Relaxed structures: CuInW2O8

In CuInW2O8, every In atom was replaced by Al, Sc or Ga. Each began in the structure of CuInW2O8, and the atoms and the lattice relaxed within its symmetry.

CuScW2O8 (C2/c), relaxed in PBEsol (Quantum ESPRESSO):
{"group": "C2/c", "cell": {"a": 9.477, "b": 11.505, "c": 4.947, "beta": 91.05}, "sites": [["Cu", "4e", 0, 0.3341, 0.75], ["O", "8f", 0.1175, 0.3093, 0.1012], ["O", "8f", 0.126, 0.1815, 0.5961], ["O", "8f", 0.1398, 0.4486, 0.5649], ["O", "8f", 0.1437, 0.0554, 0.0657], ["Sc", "4e", 0, 0.1628, 0.25], ["W", "8f", 0.241, 0.4125, 0.2487]]}

CuGaW2O8 (C2/c), relaxed in PBEsol (Quantum ESPRESSO):
{"group": "C2/c", "cell": {"a": 9.19, "b": 11.338, "c": 4.918, "beta": 90.69}, "sites": [["Cu", "4e", 0, 0.3353, 0.75], ["Ga", "4e", 0, 0.167, 0.25], ["O", "8f", 0.1179, 0.1825, 0.5831], ["O", "8f", 0.12, 0.3052, 0.1058], ["O", "8f", 0.1358, 0.059, 0.0773], ["O", "8f", 0.1417, 0.4499, 0.5629], ["W", "8f", 0.2479, 0.4116, 0.2463]]}

CuGaW2O8 (C2/c), held on the lattice of CuInW2O8, relaxed in PBEsol (Quantum ESPRESSO):
{"group": "C2/c", "cell": {"a": 9.531, "b": 11.615, "c": 4.968, "beta": 91.59}, "sites": [["Cu", "4e", 0, 0.341, 0.75], ["Ga", "4e", 0, 0.1653, 0.25], ["O", "8f", 0.1182, 0.1784, 0.5813], ["O", "8f", 0.1211, 0.3088, 0.1081], ["O", "8f", 0.1372, 0.0616, 0.0759], ["O", "8f", 0.1494, 0.4518, 0.5549], ["W", "8f", 0.2498, 0.4113, 0.2427]]}
